Relaxed structures: ZnGeP2

Shear strain was applied to ZnGeP2 between [100] and [001]. The strain is the decrease of the right angle between them, in hundredths of a radian. Only the atoms relaxed in the strained cells.

ZnGeP2 (I-42d), relaxed in PBEsol+D3(BJ) (SIESTA):
{"group": "I-42d", "cell": {"a": 5.416, "c": 10.698}, "sites": [["Ge", "4b", 0, 0, 0.5], ["P", "8d", 0.2495, 0.75, 0.625], ["Zn", "4a", 0, 0, 0]]}

ZnGeP2 (I-42d), +1.12% shear strain between [100] and [001], relaxed in r2SCAN (our DFT code):
{"group": "C2", "cell": {"a": 11.979, "b": 5.447, "c": 5.447, "beta": 116.4}, "sites": [["Ge", "4c", 0.125, 0.6255, 0.8748], ["P", "2a", 0, 0.3784, 0], ["P", "2b", 0, 0.87, 0.5], ["P", "4c", 0.2498, 0.8742, 0.2456], ["Zn", "4c", 0.125, 0.1261, 0.3751]]}

ZnGeP2 (I-42d), +1.12% shear strain between [100] and [001], relaxed in PBEsol (our DFT code):
{"group": "C2", "cell": {"a": 11.95, "b": 5.424, "c": 5.424, "beta": 116.35}, "sites": [["Ge", "4c", 0.125, 0.6255, 0.8748], ["P", "2a", 0, 0.3758, 0], ["P", "2b", 0, 0.8725, 0.5], ["P", "4c", 0.2498, 0.8742, 0.2481], ["Zn", "4c", 0.125, 0.1262, 0.3751]]}

ZnGeP2 (I-42d), +1.12% shear strain between [100] and [001], relaxed in LDA (VASP):
{"group": "C2", "cell": {"a": 11.902, "b": 5.392, "c": 5.392, "beta": 116.3}, "sites": [["Ge", "4c", 0.125, 0.6256, 0.8748], ["P", "2a", 0, 0.3734, 0], ["P", "2b", 0, 0.8749, 0.5], ["P", "4c", 0.2498, 0.8741, 0.2506], ["Zn", "4c", 0.125, 0.1261, 0.3751]]}

ZnGeP2 (I-42d), +1.12% shear strain between [100] and [001], relaxed in PBEsol+D3(BJ) (SIESTA):
{"group": "C2", "cell": {"a": 11.936, "b": 5.416, "c": 5.416, "beta": 116.34}, "sites": [["Ge", "4c", 0.125, 0.6255, 0.8747], ["P", "2a", 0, 0.3746, 0], ["P", "2b", 0, 0.8736, 0.5], ["P", "4c", 0.2497, 0.8741, 0.2491], ["Zn", "4c", 0.125, 0.1263, 0.3753]]}

ZnGeP2 (I-42d), +2.25% shear strain between [100] and [001], relaxed in r2SCAN (our DFT code):
{"group": "C2", "cell": {"a": 11.924, "b": 5.447, "c": 5.447, "beta": 115.88}, "sites": [["Ge", "4c", 0.125, 0.626, 0.8746], ["P", "2a", 0, 0.3776, 0], ["P", "2b", 0, 0.8692, 0.5], ["P", "4c", 0.2496, 0.8734, 0.2454], ["Zn", "4c", 0.125, 0.1272, 0.3753]]}

ZnGeP2 (I-42d), +2.25% shear strain between [100] and [001], relaxed in PBEsol (our DFT code):
{"group": "C2", "cell": {"a": 11.896, "b": 5.424, "c": 5.425, "beta": 115.83}, "sites": [["Ge", "4c", 0.125, 0.626, 0.8746], ["P", "2a", 0, 0.375, 0], ["P", "2b", 0, 0.8716, 0.5], ["P", "4c", 0.2495, 0.8733, 0.2479], ["Zn", "4c", 0.125, 0.1274, 0.3753]]}

ZnGeP2 (I-42d), +2.25% shear strain between [100] and [001], relaxed in LDA (VASP):
{"group": "C2", "cell": {"a": 11.848, "b": 5.392, "c": 5.393, "beta": 115.78}, "sites": [["Ge", "4c", 0.125, 0.6261, 0.8746], ["P", "2a", 0, 0.3726, 0], ["P", "2b", 0, 0.874, 0.5], ["P", "4c", 0.2496, 0.8733, 0.2504], ["Zn", "4c", 0.125, 0.1273, 0.3752]]}

ZnGeP2 (I-42d), +2.25% shear strain between [100] and [001], relaxed in PBEsol+D3(BJ) (SIESTA):
{"group": "C2", "cell": {"a": 11.882, "b": 5.416, "c": 5.416, "beta": 115.82}, "sites": [["Ge", "4c", 0.125, 0.6261, 0.8743], ["P", "2a", 0, 0.374, 0], ["P", "2b", 0, 0.873, 0.5], ["P", "4c", 0.2495, 0.8729, 0.249], ["Zn", "4c", 0.125, 0.1275, 0.3748]]}

ZnGeP2 (I-42d), +3.38% shear strain between [100] and [001], relaxed in r2SCAN (our DFT code):
{"group": "C2", "cell": {"a": 11.87, "b": 5.447, "c": 5.448, "beta": 115.37}, "sites": [["Ge", "4c", 0.125, 0.6265, 0.8744], ["P", "2a", 0, 0.3769, 0], ["P", "2b", 0, 0.8684, 0.5], ["P", "4c", 0.2494, 0.8726, 0.2452], ["Zn", "4c", 0.1249, 0.1283, 0.3754]]}

ZnGeP2 (I-42d), +3.38% shear strain between [100] and [001], relaxed in PBEsol (our DFT code):
{"group": "C2", "cell": {"a": 11.842, "b": 5.424, "c": 5.425, "beta": 115.31}, "sites": [["Ge", "4c", 0.125, 0.6265, 0.8744], ["P", "2a", 0, 0.3742, 0], ["P", "2b", 0, 0.8707, 0.5], ["P", "4c", 0.2493, 0.8725, 0.2477], ["Zn", "4c", 0.1249, 0.1286, 0.3754]]}

ZnGeP2 (I-42d), +3.38% shear strain between [100] and [001], relaxed in LDA (VASP):
{"group": "C2", "cell": {"a": 11.793, "b": 5.392, "c": 5.393, "beta": 115.26}, "sites": [["Ge", "4c", 0.125, 0.6266, 0.8745], ["P", "2a", 0, 0.3717, 0], ["P", "2b", 0, 0.8731, 0.5], ["P", "4c", 0.2494, 0.8724, 0.2502], ["Zn", "4c", 0.1249, 0.1285, 0.3752]]}

ZnGeP2 (I-42d), +3.38% shear strain between [100] and [001], relaxed in r2SCAN+D3(BJ) (our DFT code):
{"group": "C2", "cell": {"a": 11.811, "b": 5.419, "c": 5.42, "beta": 115.36}, "sites": [["Ge", "4c", 0.125, 0.6266, 0.8744], ["P", "2a", 0, 0.3763, 0], ["P", "2b", 0, 0.8687, 0.5], ["P", "4c", 0.2493, 0.8725, 0.2456], ["Zn", "4c", 0.1249, 0.1284, 0.3754]]}

ZnGeP2 (I-42d), +3.38% shear strain between [100] and [001], relaxed in PBEsol+D3(BJ) (SIESTA):
{"group": "C2", "cell": {"a": 11.827, "b": 5.416, "c": 5.417, "beta": 115.3}, "sites": [["Ge", "4c", 0.125, 0.6266, 0.8741], ["P", "2a", 0, 0.3731, 0], ["P", "2b", 0, 0.8719, 0.5], ["P", "4c", 0.2492, 0.872, 0.2487], ["Zn", "4c", 0.125, 0.1288, 0.3751]]}
